Relaxed structures: HoPdBi

Films of HoPdBi with (110) faces were cut to different thicknesses. Each has the bulk's composition, and bare surfaces. The in-plane lattice was held at the bulk's, and all atoms relaxed.

HoPdBi (F-43m), spin-polarized, relaxed in PBEsol+U (VASP):
{"group": "F-43m", "cell": {"a": 6.708}, "sites": [["Bi", "4b", 0, 0, 0.5], ["Ho", "4a", 0, 0, 0], ["Pd", "4c", 0.25, 0.25, 0.25]]}

HoPdBi (F-43m), spin-polarized, relaxed in BEEF-vdW (VASP):
{"group": "F-43m", "cell": {"a": 6.857}, "sites": [["Bi", "4b", 0, 0, 0.5], ["Ho", "4a", 0, 0, 0], ["Pd", "4c", 0.25, 0.25, 0.25]]}

The (110) surface of HoPdBi (F-43m), 4.7 Å film, spin-polarized, relaxed in PBEsol (our DFT code):
6
Lattice="6.65 0 0 0 4.7022 0 0 0 15.3511" pbc="T T F"
Bi 6.63 2.351 6.407
Ho 3.327 2.351 6.581
Pd 5.006 0 6.702
Pd 1.681 2.351 8.65
Ho 0.002 0 8.77
Bi 3.305 0 8.944

The (110) surface of HoPdBi (F-43m), 4.7 Å film, spin-polarized, relaxed in r2SCAN (our DFT code):
6
Lattice="6.7183 0 0 0 4.7506 0 0 0 15.3511" pbc="T T F"
Bi 0.004 2.375 6.355
Ho 3.364 2.375 6.637
Pd 5.03 0 6.681
Ho 0.005 0 8.714
Pd 1.671 2.375 8.67
Bi 3.363 0 8.996
